Relaxed structures: Nb4FeSi

In Nb4FeSi, one Si atom in 4 was replaced by Ga or Sn. All runs used one cell of 24 atoms, in which the atoms and the lattice relaxed.

Ga substituting for Si in Nb4FeSi (P4/mcc), 1 in 4, relaxed in PBE (VASP):
{"group": "I422", "cell": {"a": 8.739, "c": 10.204}, "sites": [["Fe", "4c", 0, 0.5, 0], ["Fe", "4d", 0, 0.5, 0.25], ["Ga", "2a", 0, 0, 0], ["Nb", "16k", 0.0895, 0.2617, 0.1265], ["Nb", "16k", 0.0913, 0.2568, 0.6245], ["Si", "2b", 0, 0, 0.5], ["Si", "4e", 0, 0, 0.2506]]}

Sn substituting for Si in Nb4FeSi (P4/mcc), 1 in 4, relaxed in PBE (VASP):
{"group": "I422", "cell": {"a": 8.791, "c": 10.302}, "sites": [["Fe", "4c", 0, 0.5, 0], ["Fe", "4d", 0, 0.5, 0.25], ["Nb", "16k", 0.0891, 0.2681, 0.1299], ["Nb", "16k", 0.0922, 0.2562, 0.6237], ["Si", "2b", 0, 0, 0.5], ["Si", "4e", 0, 0, 0.2577], ["Sn", "2a", 0, 0, 0]]}
